Relaxed structures: WMoSSe3

In WMoSSe3, every W atom was replaced by Ti, Nb, Sn or Re. Each began in the structure of WMoSSe3, and the atoms and the lattice relaxed within its symmetry.

ReMoSSe3 (P3m1), unstable to distortion according to a learned potential, relaxed in PBE+D3(BJ) (GPAW):
{"group": "P3m1", "cell": {"a": 3.202, "c": 12.573}, "sites": [["Mo", "1c", "2/3", "1/3", 0.7419], ["Re", "1a", 0, 0, 0.2536], ["S", "1a", 0, 0, 0.6199], ["Se", "1a", 0, 0, 0.8788], ["Se", "1c", "2/3", "1/3", 0.1156], ["Se", "1c", "2/3", "1/3", 0.3902]]}
